Relaxed structures: TaMnCo2

Films of TaMnCo2 with (110) faces were cut to different thicknesses. Each has the bulk's composition, and bare surfaces. The in-plane lattice was held at the bulk's, and all atoms relaxed.

The (110) surface of TaMnCo2 (Fm-3m), 4.2 Å film, spin-polarized, relaxed in r2SCAN:
8
Lattice="4.2069 0 0 0 5.9495 0 0 0 15.0772" pbc="T T F"
Mn 2.103 0 6.397
Co 0 1.517 6.626
Ta 2.103 2.975 6.578
Co 0 4.432 6.626
Ta 0 0 8.5
Co 2.103 1.458 8.451
Co 2.103 4.492 8.451
Mn 0 2.975 8.68

The (110) surface of TaMnCo2 (Fm-3m), 4.2 Å film, spin-polarized, relaxed in PBEsol:
8
Lattice="4.1553 0 0 0 5.8765 0 0 0 15.0772" pbc="T T F"
Mn 2.078 0 6.43
Ta 2.078 2.938 6.5
Co 0 1.47 6.703
Co 0 4.407 6.703
Co 2.078 1.468 8.375
Co 2.078 4.408 8.375
Ta 0 0 8.577
Mn 0 2.938 8.647

The (110) surface of TaMnCo2 (Fm-3m), 4.2 Å film, spin-polarized, relaxed in r2SCAN+rVV10:
8
Lattice="4.1934 0 0 0 5.9304 0 0 0 15.0772" pbc="T T F"
Mn 2.097 0 6.396
Co 0 1.509 6.632
Ta 2.097 2.965 6.568
Co 0 4.421 6.632
Co 2.097 1.456 8.445
Co 2.097 4.474 8.445
Ta 0 0 8.509
Mn 0 2.965 8.682

The (110) surface of TaMnCo2 (Fm-3m), 6.2 Å film, spin-polarized, relaxed in r2SCAN:
12
Lattice="4.2069 0 0 0 5.9495 0 0 0 17.1545" pbc="T T F"
Mn 2.103 0 6.392
Ta 2.103 2.975 6.524
Co 0 1.526 6.63
Co 0 4.423 6.63
Ta 0 0 8.577
Co 2.103 1.503 8.577
Mn 0 2.975 8.577
Co 2.103 4.447 8.577
Co 0 1.526 10.525
Co 0 4.423 10.525
Ta 2.103 2.975 10.631
Mn 2.103 0 10.762

The (110) surface of TaMnCo2 (Fm-3m), 6.2 Å film, spin-polarized, relaxed in PBEsol:
12
Lattice="4.1553 0 0 0 5.8765 0 0 0 17.1545" pbc="T T F"
Mn 2.078 0 6.429
Ta 2.078 2.938 6.516
Co 0 1.508 6.685
Co 0 4.368 6.685
Ta 0 0 8.577
Co 2.078 1.506 8.577
Mn 0 2.938 8.577
Co 2.078 4.37 8.577
Co 0 1.508 10.469
Co 0 4.368 10.469
Ta 2.078 2.938 10.639
Mn 2.078 0 10.726

The (110) surface of TaMnCo2 (Fm-3m), 6.2 Å film, spin-polarized, relaxed in r2SCAN+rVV10:
12
Lattice="4.1934 0 0 0 5.9304 0 0 0 17.1545" pbc="T T F"
Mn 2.097 0 6.396
Ta 2.097 2.965 6.522
Co 0 1.519 6.632
Co 0 4.411 6.632
Ta 0 0 8.577
Co 2.097 1.499 8.577
Mn 0 2.965 8.577
Co 2.097 4.431 8.577
Co 0 1.519 10.522
Co 0 4.411 10.522
Ta 2.097 2.965 10.633
Mn 2.097 0 10.758

The (110) surface of TaMnCo2 (Fm-3m), 8.3 Å film, spin-polarized, relaxed in r2SCAN:
16
Lattice="4.2069 0 0 0 5.9495 0 0 0 19.2317" pbc="T T F"
Mn 2.103 0 6.419
Co 0 1.493 6.544
Co 0 4.457 6.544
Ta 2.103 2.975 6.56
Ta 0 0 8.549
Mn 0 2.975 8.542
Co 2.103 1.486 8.572
Co 2.103 4.463 8.572
Mn 2.103 0 10.689
Co 0 1.488 10.66
Ta 2.103 2.975 10.683
Co 0 4.461 10.66
Ta 0 0 12.672
Co 2.103 1.482 12.688
Co 2.103 4.467 12.688
Mn 0 2.975 12.812

The (110) surface of TaMnCo2 (Fm-3m), 8.3 Å film, spin-polarized, relaxed in PBEsol:
16
Lattice="4.1553 0 0 0 5.8765 0 0 0 19.2317" pbc="T T F"
Mn 2.078 0 6.412
Ta 2.078 2.938 6.499
Co 0 1.497 6.703
Co 0 4.38 6.703
Co 2.078 1.483 8.546
Co 2.078 4.393 8.546
Ta 0 0 8.602
Mn 0 2.938 8.589
Mn 2.078 0 10.642
Ta 2.078 2.938 10.63
Co 0 1.455 10.686
Co 0 4.422 10.686
Co 2.078 1.441 12.528
Co 2.078 4.435 12.528
Ta 0 0 12.733
Mn 0 2.938 12.82

The (110) surface of TaMnCo2 (Fm-3m), 8.3 Å film, spin-polarized, relaxed in r2SCAN+rVV10:
16
Lattice="4.1934 0 0 0 5.9304 0 0 0 19.2317" pbc="T T F"
Mn 2.097 0 6.42
Co 0 1.489 6.559
Ta 2.097 2.965 6.556
Co 0 4.442 6.559
Mn 0 2.965 8.548
Ta 0 0 8.556
Co 2.097 1.482 8.572
Co 2.097 4.449 8.572
Mn 2.097 0 10.684
Co 0 1.483 10.66
Ta 2.097 2.965 10.676
Co 0 4.447 10.66
Ta 0 0 12.675
Co 2.097 1.477 12.673
Co 2.097 4.454 12.673
Mn 0 2.965 12.812
